Relaxed structures: SiC

In SiC, one C atom in 18 was replaced by N or Ge. All runs used one cell of 36 atoms, in which the atoms and the lattice relaxed.

N substituting for C in SiC (P63mc), 1 in 18, relaxed in LDA:
{"group": "R3m", "cell": {"a": 9.171, "c": 14.98}, "sites": [["C", "3a", 0, 0, 0.5141], ["C", "3a", 0, 0, 0.8475], ["C", "9b", 0.2208, 0.1104, 0.3464], ["C", "9b", 0.2217, 0.1108, 0.0152], ["C", "9b", 0.222, 0.111, 0.6808], ["C", "18c", 0.0007, 0.3348, 0.8473], ["N", "3a", 0, 0, 0.1802], ["Si", "3a", 0, 0, 0.0542], ["Si", "3a", 0, 0, 0.3893], ["Si", "3a", 0, 0, 0.7221], ["Si", "9b", 0.2207, 0.4414, 0.8888], ["Si", "9b", 0.2215, 0.1107, 0.8891], ["Si", "9b", 0.2217, 0.1108, 0.5557], ["Si", "18c", 0.0003, 0.3342, 0.0552]]}

Ge substituting for C in SiC (P63mc), 1 in 18, relaxed in LDA:
{"group": "R3m", "cell": {"a": 9.298, "c": 15.287}, "sites": [["C", "3a", 0, 0, 0.5142], ["C", "3a", 0, 0, 0.8467], ["C", "9b", 0.2195, 0.4389, 0.019], ["C", "9b", 0.22, 0.44, 0.6759], ["C", "9b", 0.2218, 0.4437, 0.3473], ["C", "18c", 0.0044, 0.334, 0.5139], ["Ge", "3a", 0, 0, 0.1798], ["Si", "3a", 0, 0, 0.0368], ["Si", "3a", 0, 0, 0.3887], ["Si", "3a", 0, 0, 0.7212], ["Si", "9b", 0.2075, 0.4151, 0.8963], ["Si", "9b", 0.2206, 0.4413, 0.5527], ["Si", "9b", 0.222, 0.4439, 0.2221], ["Si", "18c", 0.0025, 0.3334, 0.7233]]}
